Computed properties of Ti4IrPt (P4/mmm)

Ti4IrPt was built from Ti4IrRh (P4/mmm) by replacing Rh by Pt.

Structure relaxed by r2SCAN in our DFT code. Relaxed separately: the hybrid HSE06 (our DFT code).

Computing times, on virtual CPUs of a shared Intel Xeon server
Method | k-points | One run
r2SCAN (our DFT code) | 13×13×4 | 73 s on 1 CPU
r2SCAN-L (VASP) | 13×13×4 | not given
r2SCAN+D3(BJ)-ATM+SOC (our DFT code) | 13×13×4 | 1.8 min on 1 CPU
HSE06 (our DFT code) | 11×11×3 | 52 s on 4 CPUs
HISS (our DFT code) | 11×11×3 | 60 s on 4 CPUs
One run is the wall time to compute the 6-atom cell from scratch, at fixed geometry with those k-points, plus any analysis of its bands, orbitals and charges, which differs between methods.

The plasma energy is the unscreened one, from the bands' slopes on the Fermi surface, which was sampled on a fine grid of its own, and not on the k-mesh. It is not the plasmon's energy, which is shifted by transitions between bands. Among metals that have been measured, Drude fits to optical data mostly come within 10% of such values for simple and noble metals. They are up to about 40% lower for transition metals and their compounds, and lower still for strongly correlated ones. The mean over directions is a root mean square. Spin-orbit coupling can matter with Ir and Pt: in tests on metals with 5d elements, it lowered the plasma energy by 5% typically and 17% at most. The resistivity is only the part that phonons cause in a perfect, ordered crystal, by the Boltzmann equation with harmonic phonons and no thermal expansion. In tests, half of 74 compounds measured 1.1 to 2 times r2SCAN's value, or 1.2 to 2.1 times PBEsol's, in part from their defects. A quarter measured more, carbides often several times as much, and a few about a third less than was computed. Spin-orbit coupling is left out, and can matter with Ir or Pt: in tests with Ta, W, Re, Ir and Pt, leaving it out put the resistivity 4 to 36% low. The mean over directions is the inverse of the mean conductivity, and is near a polycrystal's value. HSE06 tends to make a metal's bands too wide and its moments too large, so a GGA is often nearer to measurement.

The crystal is tetragonal (P4/mmm). Its primitive cell in fractional coordinates:
a, b, c = 3.095, 3.095, 9.738 Å; α, β, γ = 90°, 90°, 90°
Ti 0 0 0.3387
Ti 0 0 0.6613
Ti 0.5 0.5 0.1651
Ti 0.5 0.5 0.8349
Pt 0 0 0
Ir 0.5 0.5 0.5

At 0 K, r2SCAN finds no imaginary vibration in a supercell of 192 atoms.

Method | Formation energy (eV/atom) | Volume per atom (Å³) | Resistivity from phonons at 300 K (mean over directions), in μΩ cm | Drude plasma energy (mean over directions), in eV
r2SCAN | −0.774 | 15.54 | 19.0 | 4.37
HSE06 | −0.818 | 15.41 | n/a | n/a

It has no band gap in r2SCAN. It has none in HSE06 or HISS either. Local-orbital vdW-DF2 in the program SIESTA disagrees on the volume per atom, giving 16.66 Å³.